Crystal record: HfMo2Si6 (C222)

The starting structure is that of TiMo2Si6 (C222), with Ti replaced by Hf.

Method
We optimised the atoms and lattice with plane-wave r2SCAN in VASP, keeping the symmetry. For comparison we relaxed it with PBEsol (GPAW) and the machine-learned potential PET-OMAD-S.

Computing times, on virtual CPUs of a shared Intel Xeon server
Method | k-points | One run
r2SCAN (VASP) | 8×8×5 | not given
r2SCAN (GPAW) | 8×8×5 | 2.5 min on 8 CPUs
PBEsol (GPAW) | 8×8×5 | 3.9 min on 2 CPUs
PET-OMAD-S | n/a | under 1 s on 1 CPU
One run is the wall time to compute the 9-atom cell from scratch, at fixed geometry with those k-points, plus any analysis of its bands, orbitals and charges, which differs between methods.

The density of states is a broadened average over interpolated bands, and can be 20% or more from the value at the Fermi level itself.

Structure
The crystal is orthorhombic (C222). Its primitive cell in fractional coordinates:
a, b, c = 4.732, 4.732, 6.513 Å; α, β, γ = 90°, 90°, 119.01°
Si 0.1562 0.8438 0.5
Si 0.1503 0.3206 0.1631
Si 0.6794 0.8497 0.8369
Si 0.8438 0.1562 0.5
Si 0.8497 0.6794 0.1631
Si 0.3206 0.1503 0.8369
Mo 0.5 0 0.1697
Mo 0 0.5 0.8303
Hf 0.5 0.5 0.5

Properties
Method | Formation energy (eV/atom) | Volume per atom (Å³) | Bulk modulus (GPa) | Density of states at E_F (states/eV per atom)
r2SCAN | −0.410 | 14.17 | n/a | 0.23
PBEsol | −0.550 | 14.10 | n/a | 0.28
PET-OMAD-S | −0.550 | 14.02 | 176 | n/a

It has no band gap in r2SCAN, and the states at the Fermi level are mainly Mo d and Hf d.

Stability
At 0 K, PET-OMAD-S finds no imaginary vibration in a supercell of 72 atoms.